ErFe2Si3 (I4/mmm)

The starting structure is that of ScNi2Si3 (I4/mmm), with Sc replaced by Er, and Ni replaced by Fe.

VASP relaxed the atoms and the lattice in PBE, with PBE PAW potentials (Si, Fe_pv, Er_3), a 520 eV cutoff, Gaussian smearing of 0.1 eV and 7×7×7 k-points along the computed cell's own vectors. The spins are collinear and spin–orbit coupling is left out, so no moment has an orbital part. An atom's moment is the part within a sphere round it, so the atoms' moments needn't add up to the cell's. In a test, such moments on V to Ni lay typically 0.2 to 0.4 μB from measured ordered moments. In a test, a search of spin orders like the one below ended with antiparallel spins for three in four known antiferromagnets, and with parallel ones for seven in eight ferromagnets.

Computing times, on virtual CPUs of a shared server
Method | k-points | Work | Runs | Total CPU time
PBE (VASP) | 7×7×7 | 1 cell of 12 atoms, relaxed | 9 | 4.8 h
A total includes any relaxation, mostly from another method's geometry, and further runs for band edges, spin states, other properties or references, whose cells and meshes can differ.

The 4f electrons of Er are frozen in the core, as in Er³⁺, so no computed moment includes theirs. By Hund's rules the free ion has 9 μB, from spin and orbit together, and a crystal's field can lower that. The PBE formation energy is against the pure elements, each relaxed by the same method, and has no fitted corrections. In a test on known compounds, such values lay typically 0.05 eV per atom from measured enthalpies, and over 0.18 in one case of ten. It doesn't show whether the crystal is stable against other compounds.

The crystal is tetragonal, I4/mmm (No. 139), with a = 3.918 Å, c = 23.668 Å. These and the sites are of the conventional cell, and the computed one has 12 atoms.

Element | Site | Position | Spin moment in PBE, without the 4f electrons of Er (μB)
Si | 8g | 0, 1/2, 0.0506 | 0.00
Si | 4e | 0, 0, 0.3016 | −0.03
Fe | 4d | 0, 1/2, 1/4 | 0.58
Fe | 4e | 0, 0, 0.4021 | −0.11
Er | 4e | 0, 0, 0.1527 | −0.03

Net spin moment of the 12-atom cell, without the 4f electrons of Er: PBE gives 0.82 μB
Formation energy: PBE gives −0.476 eV/atom
Volume: PBE gives 15.13 Å³ per atom

In PBE the state given has parallel spins, and no gap or one of under 0.1 eV. Its spins started with sizes of 3 μB on Fe. The crystal was first relaxed from a start with parallel spins, and two other patterns of signs were then tried at that geometry. The first state is the one given. The nearest other had antiparallel spins that cancel, and lay within 1 meV per atom of Fe of it, above or below. So small a difference leaves the true order open. The relaxation kept the symmetry of the atoms and their starting spins. Any distortions of under 0.02 Å were then averaged out.